Relaxed structures: ZrTaAlC

Films of ZrTaAlC with (10-10) faces were cut to different thicknesses. Each has the bulk's composition, and bare surfaces. The in-plane lattice was held at the bulk's, and all atoms relaxed.

The (10-10) surface of ZrTaAlC (P63mc), 5.5 Å film, relaxed in r2SCAN:
16
Lattice="3.1793 0 0 0 14.2907 0 0 0 17.5602" pbc="T T F"
Al 0 11.589 5.968
Zr 0 6.54 7.106
Ta 0 3.301 7.202
C 1.59 1.926 7.344
C 1.59 8.038 7.508
Zr 0 0.301 7.726
Ta 0 9.452 7.971
Al 1.59 11.966 8.159
Al 0 4.821 9.401
Ta 1.59 2.307 9.589
Zr 1.59 7.446 9.834
C 0 0.893 10.053
C 0 9.071 10.216
Ta 1.59 10.446 10.358
Zr 1.59 13.685 10.455
Al 1.59 4.443 11.592

The (10-10) surface of ZrTaAlC (P63mc), 5.5 Å film, relaxed in PBEsol:
16
Lattice="3.1594 0 0 0 14.2265 0 0 0 17.5602" pbc="T T F"
Al 0 11.52 5.961
Zr 0 6.514 7.119
Ta 0 3.289 7.212
C 1.58 1.909 7.355
C 1.58 8.006 7.511
Zr 0 0.308 7.746
Ta 0 9.408 7.981
Al 1.58 11.921 8.157
Al 0 4.808 9.403
Ta 1.58 2.295 9.58
Zr 1.58 7.421 9.814
C 0 0.893 10.049
C 0 9.022 10.206
Ta 1.58 10.402 10.348
Zr 1.58 13.628 10.441
Al 1.58 4.406 11.599

The (10-10) surface of ZrTaAlC (P63mc), 8.2 Å film, relaxed in r2SCAN:
24
Lattice="3.1793 0 0 0 14.2907 0 0 0 20.2964" pbc="T T F"
Al 0 11.753 6.664
Zr 0 6.645 6.803
Ta 0 3.239 6.901
C 1.59 1.869 7.208
C 1.59 8.093 7.441
Zr 0 0.331 7.869
Ta 0 9.363 8.237
Al 1.59 11.815 8.93
Al 0 4.832 8.997
Ta 1.59 2.614 9.357
Zr 1.59 7.072 9.587
C 0 1.327 10.018
C 0 8.472 10.279
Zr 1.59 14.217 10.71
Ta 1.59 9.759 10.94
Al 0 11.977 11.3
Al 1.59 4.669 11.366
Ta 0 2.218 12.06
Zr 0 7.477 12.428
C 1.59 0.947 12.855
C 1.59 9.014 13.088
Ta 0 10.384 13.395
Zr 0 13.79 13.494
Al 0 4.608 13.632

The (10-10) surface of ZrTaAlC (P63mc), 8.2 Å film, relaxed in PBEsol:
24
Lattice="3.1594 0 0 0 14.2265 0 0 0 20.2964" pbc="T T F"
Al 0 11.703 6.681
Zr 0 6.646 6.814
Ta 0 3.198 6.905
C 1.58 1.828 7.215
C 1.58 8.078 7.456
Zr 0 0.327 7.897
Ta 0 9.325 8.265
Al 0 4.817 8.976
Al 1.58 11.766 8.954
Ta 1.58 2.596 9.342
Zr 1.58 7.044 9.573
C 0 1.314 10.014
C 0 8.428 10.283
Zr 1.58 14.157 10.724
Ta 1.58 9.709 10.955
Al 1.58 4.653 11.342
Al 0 11.93 11.32
Ta 0 2.212 12.031
Zr 0 7.44 12.399
C 1.58 0.965 12.841
C 1.58 8.941 13.081
Ta 0 10.311 13.392
Zr 0 13.759 13.483
Al 0 4.59 13.615

The (10-10) surface of ZrTaAlC (P63mc), 10.9 Å film, relaxed in r2SCAN:
32
Lattice="3.1793 0 0 0 14.2907 0 0 0 23.0325" pbc="T T F"
Zr 0 6.783 6.672
Ta 0 3.113 6.825
Al 0 11.826 6.836
C 1.59 1.784 7.208
C 1.59 8.206 7.359
Zr 0 0.294 7.975
Ta 0 9.414 8.242
Al 0 4.827 8.836
Al 1.59 11.813 9.156
Ta 1.59 2.641 9.328
Zr 1.59 7.051 9.415
C 0 1.353 10.058
C 0 8.445 10.216
Zr 1.59 14.284 10.879
Ta 1.59 9.636 11.053
Al 1.59 4.755 11.258
Al 0 11.9 11.775
Ta 0 2.491 11.98
Zr 0 7.139 12.154
C 1.59 1.299 12.817
C 1.59 8.498 12.974
Zr 0 14.196 13.617
Ta 0 9.786 13.704
Al 0 4.668 13.877
Al 1.59 11.972 14.197
Ta 1.59 2.268 14.79
Zr 1.59 7.44 15.058
C 0 1.061 15.673
C 0 8.93 15.824
Al 1.59 4.681 16.197
Ta 1.59 10.259 16.208
Zr 1.59 13.929 16.36

The (10-10) surface of ZrTaAlC (P63mc), 10.9 Å film, relaxed in PBEsol:
32
Lattice="3.1594 0 0 0 14.2265 0 0 0 23.0325" pbc="T T F"
Zr 0 6.795 6.694
Ta 0 3.059 6.831
Al 0 11.776 6.853
C 1.58 1.733 7.231
C 1.58 8.201 7.386
Zr 0 0.281 8.015
Ta 0 9.382 8.283
Al 0 4.813 8.804
Al 1.58 11.769 9.181
Ta 1.58 2.62 9.322
Zr 1.58 7.031 9.415
C 0 1.341 10.064
C 0 8.399 10.231
Zr 1.58 14.222 10.891
Ta 1.58 9.59 11.071
Al 1.58 4.738 11.245
Al 0 11.851 11.788
Ta 0 2.477 11.961
Zr 0 7.109 12.141
C 1.58 1.286 12.801
C 1.58 8.455 12.969
Zr 0 14.144 13.618
Ta 0 9.733 13.711
Al 0 4.655 13.852
Al 1.58 11.926 14.228
Ta 1.58 2.269 14.75
Zr 1.58 7.394 15.017
C 0 1.087 15.647
C 0 8.846 15.801
Al 1.58 4.662 16.179
Ta 1.58 10.173 16.201
Zr 1.58 13.908 16.339

The (10-10) surface of ZrTaAlC (P63mc), 13.7 Å film, relaxed in r2SCAN:
40
Lattice="3.1793 0 0 0 14.2907 0 0 0 25.7687" pbc="T T F"
Zr 0 6.814 6.641
Ta 0 3.089 6.817
Al 0 11.857 6.841
C 1.59 1.769 7.217
C 1.59 8.248 7.318
Zr 0 0.285 8.001
Ta 0 9.443 8.217
Al 0 4.824 8.818
Al 1.59 11.835 9.178
Ta 1.59 2.616 9.332
Zr 1.59 7.08 9.357
C 0 1.335 10.078
C 0 8.488 10.175
Zr 1.59 14.282 10.936
Ta 1.59 9.652 11.068
Al 1.59 4.75 11.222
Al 0 11.887 11.929
Ta 0 2.523 11.979
Zr 0 7.111 12.048
C 1.59 1.322 12.84
C 1.59 8.467 12.928
Zr 0 14.256 13.721
Al 0 4.742 13.84
Ta 0 9.668 13.79
Al 1.59 11.895 14.547
Ta 1.59 2.507 14.7
Zr 1.59 7.136 14.832
C 0 1.342 15.594
C 0 8.48 15.691
Ta 1.59 9.761 16.437
Zr 1.59 14.225 16.412
Al 1.59 4.69 16.591
Al 0 11.97 16.951
Ta 0 2.298 17.552
Zr 0 7.43 17.767
C 1.59 1.103 18.45
C 1.59 8.915 18.551
Al 0 4.711 18.928
Ta 0 10.235 18.951
Zr 0 13.959 19.128

The (10-10) surface of ZrTaAlC (P63mc), 13.7 Å film, relaxed in PBEsol:
40
Lattice="3.1594 0 0 0 14.2265 0 0 0 25.7687" pbc="T T F"
Zr 0 6.825 6.672
Ta 0 3.036 6.833
Al 0 11.806 6.869
C 1.58 1.717 7.247
C 1.58 8.24 7.356
Zr 0 0.273 8.048
Ta 0 9.412 8.266
Al 0 4.812 8.794
Al 1.58 11.788 9.213
Ta 1.58 2.6 9.333
Zr 1.58 7.059 9.369
C 0 1.329 10.092
C 0 8.438 10.2
Zr 1.58 14.222 10.951
Ta 1.58 9.603 11.091
Al 1.58 4.733 11.216
Al 0 11.839 11.932
Ta 0 2.506 11.974
Zr 0 7.083 12.054
C 1.58 1.308 12.834
C 1.58 8.421 12.934
Zr 0 14.196 13.714
Al 0 4.726 13.837
Ta 0 9.619 13.795
Al 1.58 11.847 14.552
Ta 1.58 2.49 14.677
Zr 1.58 7.109 14.818
C 0 1.325 15.568
C 0 8.442 15.677
Ta 1.58 9.713 16.436
Zr 1.58 14.172 16.399
Al 1.58 4.675 16.556
Al 0 11.925 16.974
Ta 0 2.299 17.502
Zr 0 7.387 17.72
C 1.58 1.127 18.413
C 1.58 8.83 18.522
Al 0 4.693 18.899
Ta 0 10.149 18.936
Zr 0 13.938 19.097
